CuAgGa2S3Te (Cm)

This crystal was built from Cu2Al2S3Te (C2) by replacing 50% of the Cu by Ag in an ordered pattern, then rearranging the Al and Ag atoms into a pattern of space group Cm, then replacing Al by Ga.

The geometry is from HSE06 (VASP, 500 eV cutoff) under symmetry constraints. Values from r2SCAN (VASP) and the machine-learned potential MACE-MPA-0+D3(BJ) follow a separate relaxation.

Computing times, on virtual CPUs of a shared Intel Xeon server
Method | k-points | One run
HSE06 (VASP) | 3×3×3 | 5.2 min on 16 CPUs
r2SCAN (VASP) | 5×5×5 | 3.8 min on 4 CPUs
MS2 (VASP) | 5×5×5 | 10 min on 2 CPUs
rMS-RPBEl (VASP) | 5×5×5 | 8.9 min on 2 CPUs
sX-LDA (VASP) | 3×3×3 | 4.5 min on 16 CPUs
MACE-MPA-0+D3(BJ) | n/a | under 1 s on 1 CPU
One run is the wall time to compute the 8-atom cell from scratch, at fixed geometry with those k-points, plus any analysis of its bands, orbitals and charges, which differs between methods. Semilocal runs correct the energies, forces and stresses of HSE06 (VASP) for a coarse k-mesh, and a single run's time leaves them out.

Spin-orbit coupling is left out of the properties listed below, though the crystal holds Te. The formation energy's elemental references include the S8 molecule. The HSE06 k-mesh is coarse, which can put its gap about 0.05 eV off.

The crystal is monoclinic (Cm). Its primitive cell in JSON:
{"lattice_angstrom": [[-0.0442, -5.5032, -0.099], [-2.4391, 0.1283, 4.9327], [-4.0414, 2.7192, -4.9668]], "species": ["Ga", "Ga", "Ag", "S", "S", "S", "Cu", "Te"], "fractional": [[0.3289, 0.1315, 0.7383], [0.8526, 0.6078, 0.7383], [0.5677, 0.8466, 0.2763], [0.1853, 0.4642, 0.9624], [0.4643, 0.2737, 0.5105], [0.9948, 0.7432, 0.5105], [0.1347, 0.4136, 0.2711], [0.732, 0.0109, 0.0069]]}

At 0 K, MACE-MPA-0+D3(BJ) finds no imaginary vibration in a supercell of 64 atoms.

Property | HSE06 | r2SCAN | MACE-MPA-0+D3(BJ)
Band gap (eV) | 1.17 | 0.52 | n/a
Formation energy (eV/atom) | −0.548 | −0.537 | −0.465
Volume per atom (Å³) | 22.20 | 21.87 | 21.64
Bulk modulus (GPa) | n/a | n/a | 63

In HSE06 the valence edge is mainly Te p, S p and Cu d. PBEsol in the program VASP disagrees on the band gap, giving 0.16 eV.